Relaxed structures: BaSrCrNbO6

In BaSrCrNbO6, the spins of the Cr atoms were started parallel, alternating in sign from one plane of Cr to the next, or absent. The atoms, the lattice and the sizes of the moments relaxed in each state.

BaSrCrNbO6 (F-43m), spins ferromagnetic, relaxed in r2SCAN (VASP):
{"group": "F-43m", "cell": {"a": 7.979}, "sites": [["Ba", "4d", 0.25, 0.25, 0.75], ["Cr", "4a", 0, 0, 0], ["Nb", "4b", 0, 0, 0.5], ["O", "24f", 0, 0, 0.2506], ["Sr", "4c", 0.25, 0.25, 0.25]]}

BaSrCrNbO6 (F-43m), spins ferromagnetic, relaxed in PBEsol (VASP):
{"group": "F-43m", "cell": {"a": 7.917}, "sites": [["Ba", "4c", 0.25, 0.25, 0.25], ["Cr", "4a", 0, 0, 0], ["Nb", "4b", 0, 0, 0.5], ["O", "24f", 0, 0, 0.2492], ["Sr", "4d", 0.25, 0.25, 0.75]]}

BaSrCrNbO6 (F-43m), spins ferromagnetic, relaxed in GAM (VASP):
{"group": "F-43m", "cell": {"a": 8.087}, "sites": [["Ba", "4d", 0.25, 0.25, 0.75], ["Cr", "4a", 0, 0, 0], ["Nb", "4b", 0, 0, 0.5], ["O", "24f", 0, 0, 0.2521], ["Sr", "4c", 0.25, 0.25, 0.25]]}

BaSrCrNbO6 (started in F-43m), spins alternating (001) planes, relaxed in r2SCAN (VASP):
{"group": "I-4m2", "cell": {"a": 5.64, "c": 7.972}, "sites": [["Ba", "2c", 0, 0.5, 0.25], ["Cr", "2a", 0, 0, 0], ["Nb", "2b", 0, 0, 0.5], ["O", "4e", 0, 0, 0.2503], ["O", "8g", 0.2495, 0.2495, 0.5], ["Sr", "2d", 0, 0.5, 0.75]]}

BaSrCrNbO6 (started in F-43m), spins alternating (001) planes, relaxed in PBEsol (VASP):
{"group": "I-4m2", "cell": {"a": 5.594, "c": 7.901}, "sites": [["Ba", "2c", 0, 0.5, 0.25], ["Cr", "2a", 0, 0, 0], ["Nb", "2b", 0, 0, 0.5], ["O", "4e", 0, 0, 0.2484], ["O", "8g", 0.2488, 0.2488, 0], ["Sr", "2d", 0, 0.5, 0.75]]}

BaSrCrNbO6 (started in F-43m), spins alternating (001) planes, relaxed in GAM (VASP):
{"group": "I-4m2", "cell": {"a": 5.717, "c": 8.079}, "sites": [["Ba", "2c", 0, 0.5, 0.25], ["Cr", "2a", 0, 0, 0], ["Nb", "2b", 0, 0, 0.5], ["O", "4e", 0, 0, 0.2518], ["O", "8g", 0.2481, 0.2481, 0.5], ["Sr", "2d", 0, 0.5, 0.75]]}

BaSrCrNbO6 (started in F-43m), spins alternating (111) planes, relaxed in r2SCAN (VASP):
{"group": "R3m", "cell": {"a": 5.64, "c": 13.814}, "sites": [["Ba", "3a", 0, 0, 0.75], ["Cr", "3a", 0, 0, 0], ["Nb", "3a", 0, 0, 0.5], ["O", "9b", 0.0005, 0.5003, 0.2498], ["O", "9b", 0.1669, 0.3338, 0.0835], ["Sr", "3a", 0, 0, 0.2498]]}

BaSrCrNbO6 (started in F-43m), spins alternating (111) planes, relaxed in PBEsol (VASP):
{"group": "R3m", "cell": {"a": 5.592, "c": 13.697}, "sites": [["Ba", "3a", 0, 0, 0.25], ["Cr", "3a", 0, 0, 0], ["Nb", "3a", 0, 0, 0.5], ["O", "9b", 0.0018, 0.5009, 0.7496], ["O", "9b", 0.1676, 0.3352, 0.5836], ["Sr", "3a", 0, 0, 0.7501]]}

BaSrCrNbO6 (F-43m), spins alternating (111) planes, relaxed in GAM (VASP):
{"group": "F-43m", "cell": {"a": 8.083}, "sites": [["Ba", "4c", 0.25, 0.25, 0.25], ["Cr", "4a", 0, 0, 0], ["Nb", "4b", 0, 0, 0.5], ["O", "24f", 0, 0, 0.252], ["Sr", "4d", 0.25, 0.25, 0.75]]}

BaSrCrNbO6 (F-43m), no spin, relaxed in r2SCAN (VASP):
{"group": "F-43m", "cell": {"a": 7.921}, "sites": [["Ba", "4c", 0.25, 0.25, 0.25], ["Cr", "4a", 0, 0, 0], ["Nb", "4b", 0, 0, 0.5], ["O", "24f", 0, 0, 0.2471], ["Sr", "4d", 0.25, 0.25, 0.75]]}

BaSrCrNbO6 (F-43m), no spin, relaxed in PBEsol (VASP):
{"group": "F-43m", "cell": {"a": 7.86}, "sites": [["Ba", "4d", 0.25, 0.25, 0.75], ["Cr", "4a", 0, 0, 0], ["Nb", "4b", 0, 0, 0.5], ["O", "24f", 0, 0, 0.2455], ["Sr", "4c", 0.25, 0.25, 0.25]]}

BaSrCrNbO6 (F-43m), no spin, relaxed in GAM (VASP):
{"group": "F-43m", "cell": {"a": 8.023}, "sites": [["Ba", "4d", 0.25, 0.25, 0.75], ["Cr", "4a", 0, 0, 0], ["Nb", "4b", 0, 0, 0.5], ["O", "24f", 0, 0, 0.2481], ["Sr", "4c", 0.25, 0.25, 0.25]]}
